Relaxed structures: Bi2Sn2O7

In Bi2Sn2O7, a fraction x of the Sn atoms was replaced by Ge. Every composition used one cell of 22 atoms with 4 of these sites, and the atoms and the lattice relaxed.

Bi2Sn2O7 (Fd-3m), unstable to distortion according to a learned potential, relaxed in PBE (VASP):
{"group": "Fd-3m", "origin": 2, "cell": {"a": 10.75}, "sites": [["Bi", "16d", 0, 0, 0.5], ["O", "8b", 0.125, 0.125, 0.625], ["O", "48f", 0.0821, 0.375, 0.375], ["Sn", "16c", 0, 0, 0]]}

Bi2Ge2O7 (Fd-3m), unstable to distortion according to a learned potential, relaxed in PBE (VASP):
{"group": "Fd-3m", "origin": 2, "cell": {"a": 10.29}, "sites": [["Bi", "16d", 0, 0, 0.5], ["Ge", "16c", 0, 0, 0], ["O", "8b", 0.125, 0.125, 0.625], ["O", "48f", 0.0722, 0.375, 0.375]]}
